Tetragonal Ni6Ga4AlSi from first principles

This crystal was modelled from Ni3Ga2Al (P4/mmm) by replacing 50% of the Al by In in an ordered pattern, then replacing In by Si.

Structure relaxed by r2SCAN in our DFT code. Relaxed separately: PBEsol (our DFT code) and the machine-learned potential MACE-MPA-0.

Computing times, on virtual CPUs of a shared AMD EPYC server
Method | k-points | One run
r2SCAN (our DFT code) | 8×8×8 | 98 s on 1 CPU
PBEsol (our DFT code) | 8×8×8 | 66 s on 1 CPU
rMS-RPBEl (VASP) | 8×8×8 | not given
r2SCAN (our DFT code, second run) | 8×8×8 | 76 s on 1 CPU
MACE-MPA-0 | n/a | under 1 s on 1 CPU
One run is the wall time to compute the 12-atom cell from scratch, at fixed geometry with those k-points, plus any analysis of its bands, orbitals and charges, which differs between methods.

The properties listed below are for a state with no moment on Ni. The density of states is a broadened average over interpolated bands, and can be 20% or more from the value at the Fermi level itself.

Property | Method and value
Formation energy (eV/atom) | r2SCAN gives −0.425, PBEsol gives −0.478, MACE-MPA-0 gives −0.418
Volume per atom (Å³) | r2SCAN gives 11.67, PBEsol gives 11.64, MACE-MPA-0 gives 12.10
Bulk modulus (GPa) | PBEsol gives 181, MACE-MPA-0 gives 158
Density of states within 0.4 eV of E_F (states/eV per atom) | r2SCAN gives 0.38, PBEsol gives 0.40
Shear modulus (GPa) | PBEsol gives 54, MACE-MPA-0 gives 37
Debye temperature from elasticity (K) | PBEsol gives 380, MACE-MPA-0 gives 318
Highest phonon at Γ (cm⁻¹) | r2SCAN gives 359, PBEsol gives 357, MACE-MPA-0 gives 336

It has no band gap in r2SCAN, and the states at the Fermi level are mainly Ni d and Ga p.

At 0 K, r2SCAN finds no imaginary vibration at the zone centre.

The crystal is tetragonal, I4/mmm (No. 139), with a = 4.014 Å, c = 17.385 Å. Its sites are Si 2b (0, 0, 1/2); Al 2a (0, 0, 0); Ni 4d (0, 1/2, 1/4), 8g (0, 1/2, 0.0780); Ga 4e (0, 0, 0.3342), 4e (0, 0, 0.1649).